Relaxed structures: CuGaSiO4

One point defect at a time was put into CuGaSiO4: O vacancy (next to 1 Ga and 1 Si); Cu vacancy; F interstitial. The perfect cell has 28 atoms. Its lattice was held, and the atoms relaxed.

A neutral O vacancy (next to 1 Ga and 1 Si) in CuGaSiO4 (I212121), 28-atom cell, relaxed in r2SCAN:
27
Lattice="0 -6.7238 0 -6.7684 0 0 0 0 -6.917" pbc="T T T"
O -3.488 -0.285 -6.633
O -3.278 -3.229 -6.526
Ga -0.004 -1.723 -6.162
O -5.347 -5.38 -5.338
Si -4.404 -0.004 -5.301
O -1.487 -4.7 -5.17
Si -2.42 -3.344 -5.151
O -1.465 -2.012 -5.077
O -5.32 -1.353 -5.037
Ga -6.735 -4.995 -4.156
O -3.39 -6.458 -4.033
O -3.435 -3.461 -3.84
Cu -2.104 -0.9 -3.216
O -0.098 -6.508 -3.088
O -6.657 -3.51 -3.01
Cu -4.833 -2.003 -2.906
Ga -3.366 -5.029 -2.819
Si -5.806 -0.094 -1.877
O -4.815 -5.493 -1.767
O -1.894 -4.717 -1.728
Si -0.905 -3.402 -1.724
O -1.823 -2.044 -1.699
Ga -3.547 -1.802 -0.881
O -6.637 -0.306 -0.469
O -0.008 -3.265 -0.348
Cu -4.959 -4.001 -0.148
Cu -1.693 -6.027 -0.018

A neutral O vacancy (next to 1 Ga and 1 Si) in CuGaSiO4 (I212121), 28-atom cell, relaxed in PBEsol:
27
Lattice="0 -6.7371 0 -6.756 0 0 0 0 -6.8964" pbc="T T T"
O -3.459 -0.274 -6.621
O -3.279 -3.233 -6.521
Ga -0.006 -1.723 -6.133
Si -4.388 -6.732 -5.286
O -5.328 -5.376 -5.333
O -1.492 -4.723 -5.176
Si -2.419 -3.354 -5.137
O -1.466 -2.013 -5.038
O -5.299 -1.355 -5.006
Ga -6.728 -5.012 -4.149
O -3.365 -6.464 -4.012
O -3.444 -3.463 -3.82
Cu -2.14 -0.922 -3.193
O -0.12 -6.533 -3.087
O -6.628 -3.517 -3.01
Cu -4.813 -1.996 -2.923
Ga -3.364 -5.031 -2.794
Si -5.799 -0.101 -1.877
O -4.819 -5.495 -1.744
O -1.883 -4.738 -1.704
Si -0.893 -3.412 -1.72
O -1.808 -2.043 -1.698
Ga -3.552 -1.797 -0.893
O -6.64 -0.295 -0.456
O -6.75 -3.271 -0.336
Cu -4.948 -4.006 -0.155
Cu -1.68 -6.072 -0.038

A neutral Cu vacancy in CuGaSiO4 (I212121), 28-atom cell, spin-polarized, relaxed in r2SCAN:
27
Lattice="0 -6.7238 0 -6.7684 0 0 0 0 -6.917" pbc="T T T"
O -3.363 -3.213 -6.538
O -3.487 -0.138 -6.517
Ga -0.038 -1.626 -6.285
O -5.301 -5.341 -5.166
Si -2.405 -3.382 -5.207
O -1.499 -1.99 -5.192
Si -4.388 -0.001 -5.192
O -1.485 -4.707 -5.128
O -5.363 -1.341 -5.128
Ga -0.03 -5.033 -4.097
O -3.428 -6.593 -3.854
O -3.395 -3.48 -3.887
Cu -5.076 -2.472 -3.458
Cu -1.692 -0.883 -3.458
O -6.725 -6.593 -3.063
O -6.757 -3.48 -3.03
Ga -3.354 -5.033 -2.82
O -4.852 -5.341 -1.751
O -1.899 -4.707 -1.789
O -4.789 -1.341 -1.789
Si -0.979 -3.382 -1.71
O -1.885 -1.99 -1.725
Si -5.765 -0.001 -1.725
Ga -3.346 -1.626 -0.632
O -0.021 -3.213 -0.379
O -6.666 -0.138 -0.4
Cu -5.076 -4.291 0

A neutral Cu vacancy in CuGaSiO4 (I212121), 28-atom cell, spin-polarized, relaxed in PBEsol:
27
Lattice="0 -6.7371 0 -6.756 0 0 0 0 -6.8964" pbc="T T T"
O -3.371 -3.231 -6.53
O -3.47 -0.126 -6.51
Ga -0.035 -1.632 -6.269
O -5.284 -5.343 -5.153
Si -2.406 -3.386 -5.191
O -1.508 -1.98 -5.177
Si -4.375 -0.002 -5.177
O -1.493 -4.724 -5.117
O -5.347 -1.354 -5.107
Ga -0.033 -5.04 -4.083
O -3.401 -3.475 -3.864
O -3.405 -6.614 -3.833
Cu -5.067 -2.466 -3.448
Cu -1.689 -0.902 -3.448
O -6.729 -6.614 -3.063
O -6.733 -3.475 -3.033
Ga -3.345 -5.04 -2.814
O -1.885 -4.724 -1.779
O -4.787 -1.354 -1.79
O -4.85 -5.343 -1.743
Si -0.972 -3.386 -1.706
O -1.87 -1.98 -1.72
Si -5.759 -0.002 -1.72
Ga -3.343 -1.632 -0.627
O -0.007 -3.231 -0.366
O -6.664 -0.126 -0.386
Cu -5.067 -4.317 0

A neutral F interstitial in CuGaSiO4 (I212121), 28-atom cell, spin-polarized, relaxed in r2SCAN:
29
Lattice="0 -6.7238 0 -6.7684 0 0 0 0 -6.917" pbc="T T T"
Cu -1.881 -5.774 -6.902
O -3.333 -3.094 -6.505
O -3.471 -0.227 -6.439
Ga -6.766 -1.688 -6.237
O -5.383 -5.373 -5.291
O -1.449 -4.701 -5.271
Si -2.41 -3.362 -5.188
Si -4.463 0 -5.188
O -1.449 -2.023 -5.104
O -5.383 -1.351 -5.084
Ga -6.766 -5.036 -4.138
O -3.471 -6.497 -3.937
O -3.333 -3.63 -3.87
Cu -1.881 -0.95 -3.473
Cu -4.837 -2.51 -3.342
O -0.054 -6.562 -3.071
O -6.694 -3.522 -3.08
Ga -3.341 -5.125 -2.674
O -1.834 -2.104 -1.787
O -4.95 -5.375 -1.728
O -1.834 -4.62 -1.672
Si -0.836 -3.362 -1.729
O -4.95 -1.349 -1.731
Si -5.893 0 -1.729
F -2.627 0 -1.729
Ga -3.341 -1.599 -0.785
O -6.694 -3.202 -0.379
O -0.054 -0.162 -0.388
Cu -4.837 -4.214 -0.117

A neutral F interstitial in CuGaSiO4 (I212121), 28-atom cell, spin-polarized, relaxed in PBEsol:
29
Lattice="0 -6.7371 0 -6.756 0 0 0 0 -6.8964" pbc="T T T"
Cu -1.905 -5.767 -6.878
O -3.353 -3.1 -6.49
O -3.449 -0.237 -6.42
Ga -6.752 -1.692 -6.215
O -5.37 -5.375 -5.297
O -1.455 -4.714 -5.259
Si -2.415 -3.369 -5.172
Si -4.455 0 -5.172
O -1.455 -2.023 -5.085
O -5.37 -1.362 -5.048
Ga -6.752 -5.045 -4.13
O -3.449 -6.5 -3.924
O -3.353 -3.637 -3.855
Cu -1.905 -0.97 -3.467
Cu -4.794 -2.481 -3.312
O -0.075 -6.583 -3.077
O -6.648 -3.519 -3.083
Ga -3.336 -5.128 -2.658
O -1.812 -2.102 -1.786
O -4.96 -5.38 -1.723
O -1.812 -4.635 -1.662
Si -0.808 -3.369 -1.724
O -4.96 -1.357 -1.725
Si -5.906 0 -1.724
F -2.62 0 -1.724
Ga -3.336 -1.609 -0.79
O -6.648 -3.218 -0.365
O -0.075 -0.154 -0.371
Cu -4.794 -4.256 -0.136
